Relaxed structures: InGa3As2Sb2

In InGa3As2Sb2, every As atom was replaced by N or P. Each began in the structure of InGa3As2Sb2, and the atoms and the lattice relaxed within its symmetry.

InGa3As2Sb2 (R3m), relaxed in vdW-DF2 (VASP):
{"group": "R3m", "cell": {"a": 4.451, "c": 43.722}, "sites": [["As", "3a", 0, 0, 0.6844], ["As", "3a", 0, 0, 0.9412], ["Ga", "3a", 0, 0, 0.0002], ["Ga", "3a", 0, 0, 0.2571], ["Ga", "3a", 0, 0, 0.7431], ["In", "3a", 0, 0, 0.4987], ["Sb", "3a", 0, 0, 0.1935], ["Sb", "3a", 0, 0, 0.4318]]}

InGa3As2Sb2 (R3m), relaxed in HISS+SOC (our DFT code):
{"group": "R3m", "cell": {"a": 4.217, "c": 41.693}, "sites": [["As", "3a", 0, 0, 0.0588], ["As", "3a", 0, 0, 0.3155], ["Ga", "3a", 0, 0, 0], ["Ga", "3a", 0, 0, 0.2568], ["Ga", "3a", 0, 0, 0.7435], ["In", "3a", 0, 0, 0.5012], ["Sb", "3a", 0, 0, 0.568], ["Sb", "3a", 0, 0, 0.8064]]}

InGa3As2Sb2 (R3m), relaxed in LDA (CP2K):
{"group": "R3m", "cell": {"a": 4.202, "c": 41.431}, "sites": [["As", "3a", 0, 0, 0.6841], ["As", "3a", 0, 0, 0.9411], ["Ga", "3a", 0, 0, 0.0003], ["Ga", "3a", 0, 0, 0.2574], ["Ga", "3a", 0, 0, 0.7429], ["In", "3a", 0, 0, 0.4984], ["Sb", "3a", 0, 0, 0.194], ["Sb", "3a", 0, 0, 0.4317]]}

InGa3P2Sb2 (R3m), relaxed in vdW-DF2 (VASP):
{"group": "R3m", "cell": {"a": 4.345, "c": 42.886}, "sites": [["Ga", "3a", 0, 0, 0.0001], ["Ga", "3a", 0, 0, 0.2597], ["Ga", "3a", 0, 0, 0.7403], ["In", "3a", 0, 0, 0.4983], ["P", "3a", 0, 0, 0.6834], ["P", "3a", 0, 0, 0.9428], ["Sb", "3a", 0, 0, 0.1951], ["Sb", "3a", 0, 0, 0.4304]]}

InGa3P2Sb2 (R3m), relaxed in HISS+SOC (our DFT code):
{"group": "R3m", "cell": {"a": 4.135, "c": 41.059}, "sites": [["Ga", "3a", 0, 0, 0.0002], ["Ga", "3a", 0, 0, 0.2594], ["Ga", "3a", 0, 0, 0.7407], ["In", "3a", 0, 0, 0.5017], ["P", "3a", 0, 0, 0.0576], ["P", "3a", 0, 0, 0.3166], ["Sb", "3a", 0, 0, 0.5691], ["Sb", "3a", 0, 0, 0.8047]]}

InGa3P2Sb2 (R3m), relaxed in LDA (CP2K):
{"group": "R3m", "cell": {"a": 4.117, "c": 40.814}, "sites": [["Ga", "3a", 0, 0, 0.0002], ["Ga", "3a", 0, 0, 0.2598], ["Ga", "3a", 0, 0, 0.7403], ["In", "3a", 0, 0, 0.4981], ["P", "3a", 0, 0, 0.6831], ["P", "3a", 0, 0, 0.9425], ["Sb", "3a", 0, 0, 0.1955], ["Sb", "3a", 0, 0, 0.4305]]}

InGa3P2Sb2 (R3m), held on the lattice of InGa3As2Sb2, relaxed in r2SCAN (our DFT code):
{"group": "R3m", "cell": {"a": 4.248, "c": 41.893}, "sites": [["Ga", "3a", 0, 0, 0.2596], ["Ga", "3a", 0, 0, 0.7404], ["Ga", "3a", 0, 0, 0.9999], ["In", "3a", 0, 0, 0.5016], ["P", "3a", 0, 0, 0.0574], ["P", "3a", 0, 0, 0.3166], ["Sb", "3a", 0, 0, 0.5696], ["Sb", "3a", 0, 0, 0.8049]]}

InGa3P2Sb2 (R3m), held on the lattice of InGa3As2Sb2, relaxed in PBEsol (our DFT code):
{"group": "R3m", "cell": {"a": 4.232, "c": 41.763}, "sites": [["Ga", "3a", 0, 0, 0.2596], ["Ga", "3a", 0, 0, 0.7403], ["Ga", "3a", 0, 0, 0.9999], ["In", "3a", 0, 0, 0.5017], ["P", "3a", 0, 0, 0.0574], ["P", "3a", 0, 0, 0.3167], ["Sb", "3a", 0, 0, 0.5695], ["Sb", "3a", 0, 0, 0.8049]]}

InGa3P2Sb2 (R3m), held on the lattice of InGa3As2Sb2, relaxed in LDA (CP2K):
{"group": "R3m", "cell": {"a": 4.201, "c": 41.441}, "sites": [["Ga", "3a", 0, 0, 0.0001], ["Ga", "3a", 0, 0, 0.2596], ["Ga", "3a", 0, 0, 0.7405], ["In", "3a", 0, 0, 0.4983], ["P", "3a", 0, 0, 0.6834], ["P", "3a", 0, 0, 0.9425], ["Sb", "3a", 0, 0, 0.195], ["Sb", "3a", 0, 0, 0.4305]]}
